Relaxed structures from a DFT study of interstitial P in NbO2 (I41/a)

They can include metastable forms and reference structures, such as a clean host or a free molecule. Learned potentials proposed many of the starting structures, and made any amorphous part.

A periodic cell (32 Nb and 64 O atoms), relaxed in HSE06:
96
Lattice="-6.8629 -6.8629 -2.9952 -6.8629 6.8629 -2.9952 0 0 -11.981" pbc="T T T"
Nb -12.006 -1.596 -16.686
O -12.009 0.351 -16.257
O -7.041 -5.237 -14.975
O -10.61 -1.723 -14.977
O -10.113 1.71 -14.972
O -7.047 1.707 -14.955
Nb -8.723 -1.719 -14.81
Nb -8.58 1.852 -13.663
Nb -5.146 -1.944 -13.64
O -8.544 -3.256 -13.454
O -8.521 -0.186 -13.461
O -5.169 0.215 -13.501
O -12.04 0.317 -13.465
O -5.175 3.11 -13.515
O -8.593 3.758 -13.472
O -5.157 -3.879 -13.437
Nb -5.301 1.672 -12.256
Nb -8.449 -1.717 -12.161
Nb -1.842 -1.739 -12.185
O -7.207 -5.148 -12
O -10.411 -1.689 -11.958
O -6.49 -1.727 -11.968
O -3.793 -1.725 -11.978
O -9.944 1.701 -12.01
O -7.181 1.711 -11.967
O -3.249 1.702 -11.996
O -6.541 5.15 -11.99
Nb -11.838 1.752 -11.839
Nb -8.43 5.145 -11.844
Nb -5.33 -5.091 -11.742
Nb -1.736 1.57 -10.676
O -5.155 3.079 -10.719
O -8.613 3.618 -10.55
O -5.167 -3.684 -10.476
O -8.57 -3.108 -10.499
O -8.548 -0.323 -10.49
O -1.767 -0.332 -10.479
O -12.03 0.219 -10.528
O -5.154 0.446 -10.52
Nb -8.605 -5.014 -10.296
Nb -5.15 -1.466 -10.34
Nb -8.577 1.575 -10.318
Nb -5.149 5.028 -10.279
O -7.057 -5.149 -9.029
O -10.604 -1.725 -8.993
O -6.648 -1.689 -9.042
O -3.663 -1.688 -9.036
O -10.108 1.718 -8.977
O -7.044 1.789 -8.992
O -3.156 1.802 -9.008
Nb -5.02 2.115 -9.003
O -6.751 5.115 -8.962
Nb -8.723 -1.729 -8.82
Nb -5.15 -1.478 -7.657
O -12.001 0.343 -7.688
Nb -8.591 1.849 -7.667
Nb -5.148 5.012 -7.716
O -1.758 -0.17 -7.572
O -5.149 -3.586 -7.515
O -8.537 -3.266 -7.472
O -8.545 -0.19 -7.468
O -5.15 0.425 -7.507
O -8.621 3.753 -7.483
Nb -12.001 -1.598 -7.26
O -5.15 3.066 -7.299
Nb -5.296 -5.125 -6.241
Nb -8.437 -1.73 -6.173
Nb -1.859 -1.706 -6.197
O -7.196 -5.161 -5.994
O -6.495 -1.729 -5.978
O -3.786 -1.727 -5.986
Nb -11.879 1.309 -5.988
O -10.006 1.615 -5.992
O -7.214 1.705 -6
O -3.262 1.712 -5.996
O -6.53 5.134 -5.995
O -10.404 -1.747 -5.939
Nb -5.323 1.675 -5.752
Nb -8.413 5.133 -5.849
Nb -1.712 1.564 -4.676
O -8.606 3.588 -4.565
O -5.147 -3.886 -4.468
O -8.533 -3.114 -4.489
O -8.557 -0.344 -4.494
O -1.737 -0.339 -4.487
O -5.151 0.143 -4.49
O -5.168 3.197 -4.46
Nb -8.566 -5.015 -4.338
Nb -5.146 -1.982 -4.339
Nb -8.59 1.562 -4.307
Nb -4.979 1.658 -3.146
O -6.643 -1.755 -3.02
O -3.656 -1.758 -3.016
O -3.077 1.707 -2.981
O -6.745 5.167 -2.954
O -1.741 -0.206 -1.555

A periodic cell (32 Nb and 64 O atoms), relaxed in DD-RSH-CAM:
96
Lattice="-6.8629 -6.8629 -2.9952 -6.8629 6.8629 -2.9952 0 0 -11.981" pbc="T T T"
Nb -12.007 -1.594 -16.682
O -12.005 0.359 -16.265
O -7.044 -5.231 -14.975
O -10.602 -1.724 -14.973
O -10.105 1.714 -14.976
O -7.053 1.71 -14.956
Nb -8.718 -1.717 -14.811
Nb -8.579 1.85 -13.66
Nb -5.145 -1.949 -13.634
O -8.546 -3.249 -13.452
O -8.526 -0.188 -13.458
O -5.17 0.229 -13.494
O -12.038 0.327 -13.465
O -5.175 3.11 -13.508
O -8.59 3.755 -13.472
O -5.156 -3.869 -13.435
Nb -8.453 -1.715 -12.158
Nb -1.838 -1.737 -12.181
Nb -5.297 1.679 -12.25
O -7.199 -5.148 -12.002
O -10.416 -1.694 -11.957
O -6.495 -1.722 -11.97
O -3.787 -1.723 -11.98
O -9.947 1.706 -12.005
O -7.173 1.713 -11.969
O -3.242 1.704 -11.997
O -6.547 5.15 -11.985
Nb -11.843 1.744 -11.834
Nb -8.434 5.148 -11.846
Nb -5.324 -5.1 -11.743
Nb -1.738 1.576 -10.675
O -5.151 3.081 -10.706
O -8.608 3.625 -10.552
O -5.165 -3.7 -10.476
O -8.57 -3.111 -10.497
O -8.548 -0.315 -10.489
O -1.763 -0.324 -10.477
O -12.027 0.22 -10.522
O -5.153 0.437 -10.525
Nb -8.601 -5.016 -10.298
Nb -5.151 -1.466 -10.346
Nb -8.572 1.581 -10.32
Nb -5.148 5.035 -10.279
O -7.064 -5.149 -9.025
O -10.595 -1.722 -8.989
O -6.641 -1.688 -9.045
O -3.672 -1.69 -9.038
O -10.1 1.718 -8.976
O -7.046 1.788 -8.991
O -3.16 1.802 -9.006
Nb -5.019 2.103 -9.003
O -6.743 5.113 -8.964
Nb -8.719 -1.727 -8.822
Nb -5.151 -1.48 -7.654
O -12.001 0.347 -7.674
Nb -8.589 1.846 -7.667
Nb -5.147 5.018 -7.713
O -1.752 -0.176 -7.572
O -5.15 -3.594 -7.512
O -8.541 -3.257 -7.467
O -8.544 -0.195 -7.464
O -5.151 0.418 -7.5
O -8.618 3.746 -7.481
Nb -12.002 -1.601 -7.269
O -5.147 3.063 -7.311
Nb -5.293 -5.126 -6.236
Nb -8.442 -1.729 -6.168
Nb -1.856 -1.705 -6.192
O -7.191 -5.158 -5.996
O -6.502 -1.727 -5.978
O -3.78 -1.725 -5.988
Nb -11.879 1.322 -5.991
O -10.011 1.62 -5.992
O -7.206 1.706 -5.999
O -3.253 1.713 -5.999
O -6.541 5.133 -5.994
O -10.413 -1.739 -5.939
Nb -5.318 1.679 -5.756
Nb -8.419 5.134 -5.849
Nb -1.711 1.568 -4.671
O -8.605 3.596 -4.565
O -5.145 -3.872 -4.478
O -8.537 -3.119 -4.488
O -8.56 -0.336 -4.492
O -1.733 -0.333 -4.487
O -5.151 0.159 -4.492
O -5.165 3.196 -4.462
Nb -8.563 -5.018 -4.341
Nb -5.147 -1.972 -4.341
Nb -8.584 1.568 -4.31
Nb -4.98 1.666 -3.142
O -6.635 -1.752 -3.02
O -3.665 -1.753 -3.016
O -3.083 1.708 -2.981
O -6.738 5.17 -2.954
O -1.737 -0.21 -1.556
